Relaxed structures: CeZrO2S2

Sheets with different numbers of (0001) layers were taken from layered CeZrO2S2, stacked as in the bulk. Each sheet stands free in vacuum, and its atoms and in-plane lattice relaxed.

CeZrO2S2 (R3m), relaxed in LDA (GPAW):
{"group": "R3m", "cell": {"a": 3.732, "c": 26.158}, "sites": [["Ce", "3a", 0, 0, 0.4727], ["O", "3a", 0, 0, 0.1082], ["O", "3a", 0, 0, 0.3846], ["S", "3a", 0, 0, 0.6406], ["S", "3a", 0, 0, 0.8658], ["Zr", "3a", 0, 0, 0.0281]]}

A sheet of CeZrO2S2 (R3m), 1 layer, relaxed in PBE+D3(BJ) (VASP):
6
Lattice="3.7754 0 0 -1.8877 3.2696 0 0 0 18.9243" pbc="T T F"
S 0 0 6.466
Ce 1.888 1.09 8.057
O 0 2.18 8.869
O 1.888 1.09 10.376
Zr 0 2.18 11.026
S 0 0 12.448

A sheet of CeZrO2S2 (R3m), 1 layer, relaxed in LDA (GPAW):
6
Lattice="3.7311 0 0 -1.8655 3.2312 0 0 0 18.9243" pbc="T T F"
S 0 0 6.512
Ce 1.866 1.077 8.085
O 0 2.154 8.887
O 1.866 1.077 10.37
Zr 0 2.154 10.993
S 0 0 12.395
